Relaxed structures: BaIr2Ga5

Shear strain was applied to BaIr2Ga5 between [001] and [100]. The strain is the decrease of the right angle between them, in hundredths of a radian. Indices refer to the conventional cell of the ordered crystal (Immm). Only the atoms relaxed in the strained cells.

BaIr2Ga5 (Immm), unstable to distortion according to a learned potential, relaxed in r2SCAN:
{"group": "Immm", "cell": {"a": 4.221, "b": 7.174, "c": 10.857}, "sites": [["Ba", "2a", 0, 0, 0], ["Ga", "2d", 0, 0.5, 0], ["Ga", "8l", 0, 0.1947, 0.3263], ["Ir", "4j", 0, 0.5, 0.2159]]}

BaIr2Ga5 (Immm), unstable to distortion according to a learned potential, relaxed in r2SCAN+D3(BJ):
{"group": "Immm", "cell": {"a": 4.179, "b": 7.14, "c": 10.65}, "sites": [["Ba", "2a", 0, 0, 0], ["Ga", "2d", 0, 0.5, 0], ["Ga", "8l", 0, 0.1952, 0.3332], ["Ir", "4j", 0, 0.5, 0.2202]]}

BaIr2Ga5 (Immm), +1.5% shear strain between [001] and [100], relaxed in r2SCAN:
{"group": "C2/m", "cell": {"a": 11.588, "b": 7.175, "c": 4.22, "beta": 110.5}, "sites": [["Ba", "2a", 0, 0, 0], ["Ga", "2b", 0, 0.5, 0], ["Ga", "8j", 0.1736, 0.3054, 0.6746], ["Ir", "4i", 0.2159, 0.5, 0.2162]]}

BaIr2Ga5 (Immm), +1.5% shear strain between [001] and [100], relaxed in PBEsol:
{"group": "C2/m", "cell": {"a": 11.247, "b": 7.145, "c": 4.14, "beta": 110.73}, "sites": [["Ba", "2a", 0, 0, 0], ["Ga", "2b", 0, 0.5, 0], ["Ga", "8j", 0.1604, 0.3045, 0.6602], ["Ir", "4i", 0.2247, 0.5, 0.2231]]}

BaIr2Ga5 (Immm), +3% shear strain between [001] and [100], relaxed in r2SCAN:
{"group": "C2/m", "cell": {"a": 11.53, "b": 7.175, "c": 4.221, "beta": 109.74}, "sites": [["Ba", "2a", 0, 0, 0], ["Ga", "2b", 0, 0.5, 0], ["Ga", "8j", 0.1738, 0.3054, 0.6757], ["Ir", "4i", 0.2159, 0.5, 0.2165]]}

BaIr2Ga5 (Immm), +3% shear strain between [001] and [100], relaxed in PBEsol:
{"group": "C2/m", "cell": {"a": 11.19, "b": 7.145, "c": 4.14, "beta": 109.99}, "sites": [["Ba", "2a", 0, 0, 0], ["Ga", "2b", 0, 0.5, 0], ["Ga", "8j", 0.1604, 0.3045, 0.6598], ["Ir", "4i", 0.2247, 0.5, 0.2215]]}

BaIr2Ga5 (Immm), +4.5% shear strain between [001] and [100], relaxed in r2SCAN:
{"group": "C2/m", "cell": {"a": 11.472, "b": 7.175, "c": 4.221, "beta": 108.99}, "sites": [["Ba", "2a", 0, 0, 0], ["Ga", "2b", 0, 0.5, 0], ["Ga", "8j", 0.1739, 0.3055, 0.677], ["Ir", "4i", 0.2158, 0.5, 0.2169]]}

BaIr2Ga5 (Immm), +4.5% shear strain between [001] and [100], relaxed in PBEsol:
{"group": "C2/m", "cell": {"a": 11.133, "b": 7.145, "c": 4.141, "beta": 109.23}, "sites": [["Ba", "2a", 0, 0, 0], ["Ga", "2b", 0, 0.5, 0], ["Ga", "8j", 0.1603, 0.3046, 0.6594], ["Ir", "4i", 0.2248, 0.5, 0.2199]]}

BaIr2Ga5 (Immm), +4.5% shear strain between [001] and [100], relaxed in r2SCAN+D3(BJ):
{"group": "C2/m", "cell": {"a": 11.266, "b": 7.141, "c": 4.179, "beta": 109.17}, "sites": [["Ba", "2a", 0, 0, 0], ["Ga", "2b", 0, 0.5, 0], ["Ga", "8j", 0.167, 0.3049, 0.6682], ["Ir", "4i", 0.2202, 0.5, 0.2186]]}
